Relaxed structures: In2GaAl2N5

In In2GaAl2N5, one N atom in 15 (next to 3 Ga and 1 In) was replaced by C, O or S. All runs used one cell of 30 atoms, in which the atoms and the lattice relaxed.

In2GaAl2N5 (R3m), relaxed in PBE (VASP):
{"group": "R3m", "cell": {"a": 3.307, "c": 41.029}, "sites": [["Al", "3a", 0, 0, 0.8015], ["Al", "3a", 0, 0, 0], ["Ga", "3a", 0, 0, 0.1969], ["In", "3a", 0, 0, 0.4006], ["In", "3a", 0, 0, 0.5991], ["N", "3a", 0, 0, 0.1488], ["N", "3a", 0, 0, 0.3469], ["N", "3a", 0, 0, 0.5459], ["N", "3a", 0, 0, 0.7559], ["N", "3a", 0, 0, 0.9544]]}

C substituting for N (next to 3 Ga and 1 In) in In2GaAl2N5 (R3m), 1 in 15, spin-polarized, relaxed in PBE (VASP):
30
Lattice="-0.0001 5.7268 0 4.9595 2.8633 0 -1.6532 -0.9545 -13.7447" pbc="T T T"
N 0.009 1.914 -11.885
N 1.644 4.778 -11.885
N 3.306 7.625 -11.885
In 1.653 0.955 -10.94
In 0 3.818 -10.94
In 3.306 3.818 -10.947
N 1.653 0.954 -8.76
N 0 3.818 -8.76
C 3.306 3.818 -8.788
Ga -0.012 0.007 -8.109
Ga 1.665 2.87 -8.109
Ga 3.306 5.713 -8.109
N 1.643 2.858 -6.114
N 0.01 5.721 -6.114
N 3.306 5.738 -6.114
Al -0.002 1.908 -5.563
Al 3.306 1.911 -5.562
Al 1.655 4.771 -5.562
N -0.002 1.908 -3.679
N 3.306 1.912 -3.677
N 1.655 4.771 -3.677
In 1.652 0.955 -2.774
In 0 3.817 -2.774
In 3.307 3.818 -2.767
N 1.651 0.955 -0.576
N 0 3.816 -0.576
N 3.308 3.819 -0.572
Al 1.656 2.865 -0.01
Al 0.001 5.723 -0.01
Al 3.303 5.729 -0.01

O substituting for N (next to 3 Ga and 1 In) in In2GaAl2N5 (R3m), 1 in 15, relaxed in PBE (VASP):
30
Lattice="0.0003 5.7468 0.0001 4.9773 2.8736 0.0001 -1.6594 -0.958 -13.7445" pbc="T T T"
N 0.009 1.921 -11.881
N 1.651 4.794 -11.88
N 3.319 7.653 -11.88
In 1.659 0.958 -10.974
In 0.001 3.831 -10.974
In 3.319 3.832 -11.023
N 1.659 0.958 -8.764
N 0 3.831 -8.764
O 3.318 3.831 -8.716
Ga 1.599 2.839 -8.09
Ga 0.06 5.712 -8.09
Ga 3.318 5.816 -8.09
N -0.003 0.001 -6.13
N 1.661 2.875 -6.13
N 3.318 5.744 -6.13
Al -0.003 1.914 -5.54
Al 3.318 1.918 -5.54
Al 1.661 4.787 -5.54
N -0.001 1.915 -3.68
N 3.318 1.916 -3.679
N 1.66 4.789 -3.679
In 1.659 0.958 -2.772
In 0 3.831 -2.772
In 3.319 3.832 -2.77
N 1.658 0.959 -0.57
N 0 3.829 -0.57
N 3.32 3.832 -0.568
Al 1.663 2.875 -0.015
Al 0 5.743 -0.014
Al 3.315 5.749 -0.014

S substituting for N (next to 3 Ga and 1 In) in In2GaAl2N5 (R3m), 1 in 15, relaxed in PBE (VASP):
30
Lattice="0.001 5.8098 0.0005 5.0329 2.9057 0.001 -1.6797 -0.9698 -13.9345" pbc="T T T"
N 0.058 1.97 -12.103
N 1.617 4.876 -12.102
N 3.356 7.677 -12.101
In 3.354 3.873 -11.511
In 1.676 0.968 -11.136
In 0 3.872 -11.136
S 3.355 3.873 -8.961
N 1.676 0.968 -8.845
N -0.001 3.872 -8.845
Ga 1.451 2.774 -8.099
Ga 0.226 5.678 -8.099
Ga 3.355 6.071 -8.099
N 1.659 2.894 -6.15
N 0.017 5.799 -6.15
N 3.354 5.83 -6.149
Al -0.008 1.932 -5.559
Al 3.354 1.945 -5.555
Al 1.684 4.837 -5.555
N -0.006 1.933 -3.704
N 3.355 1.944 -3.698
N 1.684 4.838 -3.698
In 1.674 0.97 -2.812
In 0 3.87 -2.812
In 3.358 3.875 -2.796
N 1.666 0.975 -0.6
N 0 3.86 -0.6
N 3.366 3.88 -0.592
Al 1.705 2.921 -0.059
Al 0.002 5.777 -0.059
Al 3.328 5.827 -0.058
